Crystal record: TmMn6S8 (P1)

The starting structure is that of NdMo6Se8 (R-3), with Nd replaced by Tm, Mo replaced by Mn, and Se replaced by S.

Method
VASP relaxed the atoms and the lattice in PBE, with PBE PAW potentials (S, Mn_pv, Tm_3), a 520 eV cutoff, Gaussian smearing of 0.05 eV and 4×4×4 k-points along the computed cell's own vectors. The spins are collinear and spin–orbit coupling is left out, so no moment has an orbital part. An atom's moment is the part within a sphere round it, so the atoms' moments needn't add up to the cell's. In a test, such moments on V to Ni lay typically 0.2 to 0.4 μB from measured ordered moments. In a test, a search of spin orders like the one below ended with antiparallel spins for three in four known antiferromagnets, and with parallel ones for seven in eight ferromagnets.

Computing times, on virtual CPUs of a shared Intel Xeon server
Method | k-points | Work | Runs | Total CPU time
PBE (VASP) | 4×4×4 | 1 cell of 15 atoms, relaxed | 12 | 13 h
A total includes any relaxation, mostly from another method's geometry, and further runs for band edges, spin states, other properties or references, whose cells and meshes can differ.

The relaxed crystal lies within 0.1 Å of the higher symmetry P-1. In a test of crystals so near a higher symmetry, about one in twenty had stopped over 1 meV per atom short of its minimum. The 4f electrons of Tm are frozen in the core, as in Tm³⁺, so no computed moment includes theirs. By Hund's rules the free ion has 7 μB, from spin and orbit together, and a crystal's field can lower that. The PBE formation energy is against the pure elements, each relaxed by the same method. It includes the fitted corrections of Wang et al. (2021) that the Materials Project uses: −0.503 eV for each S. In a test on known compounds, such values lay typically 0.05 eV per atom from measured enthalpies, and over 0.18 in one case of ten. It doesn't show whether the crystal is stable against other compounds.

Structure
The crystal is triclinic, P1 (No. 1), with a = 6.176 Å, b = 6.183 Å, c = 6.203 Å, α = 91.6°, β = 90.8°, γ = 90.4°. These and the sites are of the conventional cell, and the computed one has 15 atoms.

Element | Site | Position | Spin moment in PBE, without the 4f electrons of Tm (μB)
S | 1a | 0.7533, 0.2527, 0.7553 | −0.02
S | 1a | 0.2463, 0.7474, 0.2451 | −0.02
S | 1a | 0.6320, 0.7511, 0.8747 | −0.02
S | 1a | 0.2577, 0.1315, 0.6233 | 0.01
S | 1a | 0.8629, 0.3715, 0.2587 | −0.02
S | 1a | 0.3679, 0.2490, 0.1257 | −0.02
S | 1a | 0.7418, 0.8685, 0.3768 | 0.01
S | 1a | 0.1368, 0.6282, 0.7417 | −0.02
Mn | 1a | 0.5809, 0.2152, 0.4350 | 2.22
Mn | 1a | 0.7864, 0.5655, 0.5856 | 2.24
Mn | 1a | 0.4331, 0.4102, 0.8046 | −2.09
Mn | 1a | 0.4190, 0.7850, 0.5654 | 2.22
Mn | 1a | 0.2133, 0.4346, 0.4145 | 2.24
Mn | 1a | 0.5667, 0.5898, 0.1959 | −2.10
Tm | 1a | 0.0019, 0.9998, 0.9976 | 0.04

Results
Net spin moment of the 15-atom cell, without the 4f electrons of Tm: PBE gives 4.83 μB
Formation energy: PBE gives −1.010 eV/atom
Volume: PBE gives 15.78 Å³ per atom

In PBE the state given has antiparallel spins that don't cancel, and no gap or one of under 0.1 eV. Its spins started with sizes of 5 μB on Mn. The crystal was first relaxed from a start with parallel spins, and two other patterns of signs were then tried at that geometry. The lower lay 8 meV per atom of Mn below the first state, so it was relaxed in its turn and is the one given. The first had parallel spins, with a net moment of 3.60 μB for this cell. So small a difference leaves the true order open. The relaxation kept the symmetry of the atoms and their starting spins. Any distortions of under 0.02 Å were then averaged out. The crystal started in the space group R-3 and ended in P1. That change may belong to this one state at 0 K, and need not be seen in a sample.